Tetragonal Ca4YSe5 from first principles

The starting structure is a calculated one from the Alexandria database (agm003652399).

Method
We optimised the atoms and lattice with plane-wave r2SCAN, keeping the symmetry. For comparison we relaxed it with PBEsol and the machine-learned potential PET-MAD-S 1.6.

Computing times, on virtual CPUs of a shared Intel Xeon server
Method | k-points | One run
r2SCAN | 8×8×8 | 2 min on 2 CPUs
PBEsol | 8×8×8 | 65 s on 2 CPUs
r2SCAN+D3(BJ) | 8×8×8 | 1.7 min on 1 CPU
HSE06 | 8×8×8 | 2.5 min on 16 CPUs
HISS | 8×8×8 | 2.2 min on 16 CPUs
PET-MAD-S 1.6 | n/a | under 1 s on 1 CPU
One run is the wall time to compute the 10-atom cell from scratch, at fixed geometry with those k-points, plus any analysis of its bands, orbitals and charges, which differs between methods.

The density of states is a broadened average over interpolated bands, and can be 20% or more from the value at the Fermi level itself.

Structure
The crystal is tetragonal (I4/mmm). Its primitive cell in POSCAR format:
Ca4YSe5
1.0
4.1559 0 0
0 4.1559 0
-2.0779 -2.0779 14.753
Ca Se Y
4 5 1
Direct
0.1998 0.1998 0.3996
0.8002 0.8002 0.6004
0.4004 0.4004 0.8007
0.5996 0.5996 0.1993
0.5 0.5 0
0.0983 0.0983 0.1966
0.9017 0.9017 0.8034
0.3004 0.3004 0.6008
0.6996 0.6996 0.3992
0 0 0

Properties
Property | r2SCAN | PBEsol | PET-MAD-S 1.6
Formation energy (eV/atom) | −2.256 | −2.007 | −2.252
Volume per atom (Å³) | 25.48 | 24.59 | 25.74
Bulk modulus (GPa) | n/a | n/a | 53
Density of states at E_F (states/eV per atom) | 0.17 | 0.16 | n/a
Highest phonon at Γ (cm⁻¹) | n/a | 215 | 216

It has no band gap in r2SCAN, and the states at the Fermi level are mainly Y d and Ca d. It has none in HSE06 or HISS either.

Stability
At 0 K, PBEsol finds no imaginary vibration at the zone centre.